Relaxed structures: Ba2Li2CS

One point defect at a time was put into Ba2Li2CS: C vacancy; S vacancy. The perfect cell has 24 atoms. Its lattice was held, and the atoms relaxed.

Ba2Li2CS (P-6m2), relaxed in PBEsol (VASP):
{"group": "P-6m2", "cell": {"a": 4.132, "c": 8.539}, "sites": [["Ba", "2i", "2/3", "1/3", 0.208], ["C", "1c", "1/3", "2/3", 0], ["Li", "1a", 0, 0, 0], ["Li", "1d", "1/3", "2/3", 0.5], ["S", "1b", 0, 0, 0.5]]}

A neutral C vacancy in Ba2Li2CS (P-6m2), 24-atom cell, spin-polarized, relaxed in r2SCAN (VASP):
{"group": "P-6m2", "cell": {"a": 8.347, "c": 8.724}, "sites": [["Ba", "2i", "2/3", "1/3", 0.2494], ["Ba", "6n", 0.1708, 0.3415, 0.2124], ["C", "3j", 0.0013, 0.5006, 0], ["Li", "1b", 0, 0, 0.5], ["Li", "1c", "1/3", "2/3", 0], ["Li", "3j", 0.4143, 0.2072, 0], ["Li", "3k", 0.0056, 0.5028, 0.5], ["S", "1d", "1/3", "2/3", 0.5], ["S", "3k", 0.3352, 0.1676, 0.5]]}

A neutral C vacancy in Ba2Li2CS (P-6m2), 24-atom cell, spin-polarized, relaxed in PBEsol (VASP):
{"group": "P-6m2", "cell": {"a": 8.264, "c": 8.539}, "sites": [["Ba", "2i", "2/3", "1/3", 0.2465], ["Ba", "6n", 0.1714, 0.3428, 0.2142], ["C", "3j", 0.0031, 0.5015, 0], ["Li", "1b", 0, 0, 0.5], ["Li", "1c", "1/3", "2/3", 0], ["Li", "3j", 0.4023, 0.2012, 0], ["Li", "3k", 0.005, 0.5025, 0.5], ["S", "1d", "1/3", "2/3", 0.5], ["S", "3k", 0.3336, 0.1668, 0.5]]}

A neutral S vacancy in Ba2Li2CS (P-6m2), 24-atom cell, relaxed in r2SCAN (VASP):
{"group": "P-6m2", "cell": {"a": 8.347, "c": 8.724}, "sites": [["Ba", "2g", 0, 0, 0.2175], ["Ba", "6n", 0.0044, 0.5022, 0.2022], ["C", "1c", "1/3", "2/3", 0], ["C", "3j", 0.3316, 0.1658, 0], ["Li", "1d", "1/3", "2/3", 0.5], ["Li", "1e", "2/3", "1/3", 0], ["Li", "3j", 0.1599, 0.3197, 0], ["Li", "3k", 0.3497, 0.1749, 0.5], ["S", "3k", 0.1663, 0.3326, 0.5]]}

A neutral S vacancy in Ba2Li2CS (P-6m2), 24-atom cell, relaxed in PBEsol (VASP):
{"group": "P-6m2", "cell": {"a": 8.264, "c": 8.539}, "sites": [["Ba", "2h", "1/3", "2/3", 0.218], ["Ba", "6n", 0.3373, 0.1686, 0.2031], ["C", "1e", "2/3", "1/3", 0], ["C", "3j", 0.1672, 0.3345, 0], ["Li", "1a", 0, 0, 0], ["Li", "1f", "2/3", "1/3", 0.5], ["Li", "3j", 0.0113, 0.5057, 0], ["Li", "3k", 0.1585, 0.3171, 0.5], ["S", "3k", 0.0012, 0.5006, 0.5]]}
